Relaxed structures: CoNiGeSi

Films of CoNiGeSi with (001) faces were cut to different thicknesses. Each has the bulk's composition, and bare surfaces. Indices refer to the conventional cell of the ordered crystal (P21/m). The in-plane lattice was held at the bulk's, and all atoms relaxed.

The (001) surface of CoNiGeSi (P21/m), 5.9 Å film, relaxed in PBEsol:
8
Lattice="5.1911 0 0 0 3.238 0 0 0 17.9408" pbc="T T F"
Ge 4.224 2.429 6.655
Ni 2.627 0.81 7.374
Co 0.028 0.81 7.906
Si 1.515 2.429 8.471
Si 3.601 0.81 9.47
Co 5.088 2.429 10.035
Ni 2.489 2.429 10.567
Ge 0.892 0.81 11.286

The (001) surface of CoNiGeSi (P21/m), 11.7 Å film, relaxed in PBEsol:
16
Lattice="5.1911 0 0 0 3.238 0 0 0 23.7909" pbc="T T F"
Ge 4.17 2.429 6.664
Ni 2.592 0.81 7.344
Co 0.025 0.81 7.882
Si 1.536 2.429 8.523
Si 3.592 0.81 9.418
Co 5.098 2.429 10.066
Ni 2.538 2.429 10.687
Ge 0.912 0.81 11.433
Ge 4.167 2.429 12.358
Ni 2.541 0.81 13.104
Co 5.171 0.81 13.725
Si 1.487 2.429 14.372
Si 3.543 0.81 15.268
Co 5.054 2.429 15.909
Ni 2.487 2.429 16.447
Ge 0.908 0.81 17.127

The (001) surface of CoNiGeSi (P21/m), 17.6 Å film, relaxed in PBEsol:
24
Lattice="5.1911 0 0 0 3.238 0 0 0 29.641" pbc="T T F"
Ge 4.164 2.429 6.668
Ni 2.589 0.81 7.349
Co 0.023 0.81 7.882
Si 1.535 2.429 8.53
Si 3.591 0.81 9.423
Co 5.098 2.429 10.066
Ni 2.536 2.429 10.696
Ge 0.904 0.81 11.443
Ge 4.17 2.429 12.364
Ni 2.543 0.81 13.107
Co 5.169 0.81 13.728
Si 1.499 2.429 14.384
Si 3.542 0.81 15.257
Co 5.063 2.429 15.913
Ni 2.498 2.429 16.534
Ge 0.871 0.81 17.277
Ge 4.137 2.429 18.198
Ni 2.505 0.81 18.945
Co 5.134 0.81 19.575
Si 1.45 2.429 20.218
Si 3.506 0.81 21.111
Co 5.018 2.429 21.759
Ni 2.452 2.429 22.292
Ge 0.877 0.81 22.973
